Relaxed structures: NaSnSb

In NaSnSb, one Sb atom in 8 was replaced by Si, Se or Te. All runs used one cell of 24 atoms, in which the atoms and the lattice relaxed.

NaSnSb (P63mc), relaxed in r2SCAN (VASP):
{"group": "P6_3mc", "cell": {"a": 4.323, "c": 11.793}, "sites": [["Na", "2b", "1/3", "2/3", 0.7073], ["Sb", "2b", "1/3", "2/3", 0.3885], ["Sn", "2a", 0, 0, 0.0133]]}

Si substituting for Sb in NaSnSb (P63mc), 1 in 8, relaxed in r2SCAN (VASP):
{"group": "P3m1", "cell": {"a": 8.641, "c": 11.478}, "sites": [["Na", "1a", 0, 0, 0.7075], ["Na", "1c", "2/3", "1/3", 0.2038], ["Na", "3d", 0.1542, 0.3084, 0.2194], ["Na", "3d", 0.5059, 0.0117, 0.6977], ["Sb", "1c", "2/3", "1/3", 0.8939], ["Sb", "3d", 0.1689, 0.3377, 0.8867], ["Sb", "3d", 0.5005, 0.001, 0.3872], ["Si", "1a", 0, 0, 0.3992], ["Sn", "1b", "1/3", "2/3", 0.0207], ["Sn", "1b", "1/3", "2/3", 0.512], ["Sn", "3d", 0.3157, 0.1578, 0.5069], ["Sn", "3d", 0.327, 0.1635, 0.0143]]}

Si substituting for Sb in NaSnSb (P63mc), 1 in 8, relaxed in PBEsol (VASP):
{"group": "P3m1", "cell": {"a": 8.569, "c": 11.437}, "sites": [["Na", "1a", 0, 0, 0.7076], ["Na", "1c", "2/3", "1/3", 0.2043], ["Na", "3d", 0.1531, 0.3062, 0.2185], ["Na", "3d", 0.5074, 0.0148, 0.698], ["Sb", "1c", "2/3", "1/3", 0.8946], ["Sb", "3d", 0.1698, 0.3397, 0.8859], ["Sb", "3d", 0.5002, 0.0004, 0.3865], ["Si", "1a", 0, 0, 0.3981], ["Sn", "1b", "1/3", "2/3", 0.0232], ["Sn", "1b", "1/3", "2/3", 0.5138], ["Sn", "3d", 0.3155, 0.1578, 0.5071], ["Sn", "3d", 0.3257, 0.1628, 0.0145]]}

Se substituting for Sb in NaSnSb (P63mc), 1 in 8, spin-polarized, relaxed in r2SCAN (VASP):
{"group": "P3m1", "cell": {"a": 8.63, "c": 11.715}, "sites": [["Na", "1a", 0, 0, 0.7086], ["Na", "1c", "2/3", "1/3", 0.2018], ["Na", "3d", 0.0018, 0.5009, 0.7087], ["Na", "3d", 0.1551, 0.3101, 0.2132], ["Sb", "1c", "2/3", "1/3", 0.8939], ["Sb", "3d", 0.1683, 0.3366, 0.8879], ["Sb", "3d", 0.5, 0.0001, 0.3825], ["Se", "1a", 0, 0, 0.3932], ["Sn", "1b", "1/3", "2/3", 0.019], ["Sn", "1b", "1/3", "2/3", 0.5099], ["Sn", "3d", 0.327, 0.1635, 0.014], ["Sn", "3d", 0.338, 0.169, 0.5096]]}

Se substituting for Sb in NaSnSb (P63mc), 1 in 8, spin-polarized, relaxed in PBEsol (VASP):
{"group": "P3m1", "cell": {"a": 8.556, "c": 11.681}, "sites": [["Na", "1a", 0, 0, 0.7095], ["Na", "1c", "2/3", "1/3", 0.1992], ["Na", "3d", 0.003, 0.5015, 0.7079], ["Na", "3d", 0.1548, 0.3096, 0.2127], ["Sb", "1c", "2/3", "1/3", 0.8933], ["Sb", "3d", 0.1695, 0.339, 0.8878], ["Sb", "3d", 0.5004, 0.0008, 0.3819], ["Se", "1a", 0, 0, 0.3954], ["Sn", "1b", "1/3", "2/3", 0.0221], ["Sn", "1b", "1/3", "2/3", 0.5096], ["Sn", "3d", 0.326, 0.163, 0.0138], ["Sn", "3d", 0.3367, 0.1684, 0.5107]]}

Te substituting for Sb in NaSnSb (P63mc), 1 in 8, relaxed in r2SCAN (VASP):
{"group": "P3m1", "cell": {"a": 8.685, "c": 11.767}, "sites": [["Na", "1a", 0, 0, 0.7011], ["Na", "1c", "2/3", "1/3", 0.2028], ["Na", "3d", 0.0026, 0.5013, 0.7132], ["Na", "3d", 0.1621, 0.3243, 0.2056], ["Sb", "1c", "2/3", "1/3", 0.8936], ["Sb", "3d", 0.0019, 0.5009, 0.3825], ["Sb", "3d", 0.1661, 0.3321, 0.8877], ["Sn", "1b", "1/3", "2/3", 0.0126], ["Sn", "1b", "1/3", "2/3", 0.5113], ["Sn", "3d", 0.329, 0.1645, 0.0141], ["Sn", "3d", 0.3581, 0.179, 0.5147], ["Te", "1a", 0, 0, 0.3986]]}

Te substituting for Sb in NaSnSb (P63mc), 1 in 8, relaxed in PBEsol (VASP):
{"group": "P3m1", "cell": {"a": 8.613, "c": 11.731}, "sites": [["Na", "1a", 0, 0, 0.7019], ["Na", "1c", "2/3", "1/3", 0.2023], ["Na", "3d", 0.0026, 0.5013, 0.7127], ["Na", "3d", 0.162, 0.324, 0.205], ["Sb", "1c", "2/3", "1/3", 0.8932], ["Sb", "3d", 0.0037, 0.5019, 0.3811], ["Sb", "3d", 0.166, 0.3319, 0.8874], ["Sn", "1b", "1/3", "2/3", 0.013], ["Sn", "1b", "1/3", "2/3", 0.5124], ["Sn", "3d", 0.329, 0.1645, 0.0146], ["Sn", "3d", 0.3602, 0.1801, 0.5149], ["Te", "1a", 0, 0, 0.4031]]}
